TaRu2Pt (Fm-3m)

This crystal was built from TaRu2Ag (Fm-3m; itself made from NbRu2Al by substitution) by replacing Ag by Pt.

PBEsol: plane-wave DFT (GPAW), gave the structure
PET-OMat-S: machine-learned potential, relaxed for itself

Computing times, on virtual CPUs of a shared server
Method | k-points | One run
PBEsol (GPAW) | 10×10×10 | 46 s on 2 CPUs
TPSS (VASP) | 10×10×10 | not given
PET-OMat-S | n/a | under 1 s on 1 CPU
One run is the wall time to compute the 4-atom cell from scratch, at fixed geometry with those k-points, plus any analysis of its bands, orbitals and charges, which differs between methods.

A machine-learned potential finds that this structure, once disturbed, distorts and gains at least 281 meV per atom. The density of states is a broadened average over interpolated bands, and can be 20% or more from the value at the Fermi level itself. The Fermi velocity is from interpolated bands, which at times puts it 10 to 20% too low.

data_TaRu2Pt
_symmetry_space_group_name_H-M 'Fm-3m'
_symmetry_Int_Tables_number 225
_cell_length_a 6.203
_cell_length_b 6.203
_cell_length_c 6.203
_cell_angle_alpha 90
_cell_angle_beta 90
_cell_angle_gamma 90
loop_
_atom_site_label
_atom_site_fract_x
_atom_site_fract_y
_atom_site_fract_z
Ru1 0.25 0.25 0.25
Pt1 0 0 0
Ta1 0 0 0.5

At 0 K, PBEsol finds no imaginary vibration at the zone centre, though PET-OMat-S finds it unstable against strain.

Property | Method and value
Formation energy (eV/atom) | PBEsol gives −0.042, PET-OMat-S gives −0.063
Volume per atom (Å³) | PBEsol gives 14.92, PET-OMat-S gives 15.42
Density of states at E_F (states/eV per atom) | PBEsol gives 1.30
Highest phonon at Γ (cm⁻¹) | PBEsol gives 136, PET-OMat-S gives 138
Mean Fermi velocity (10⁵ m/s) | PBEsol gives 3.0

It has no band gap in PBEsol, and the states at the Fermi level are mainly Ru d and Pt d.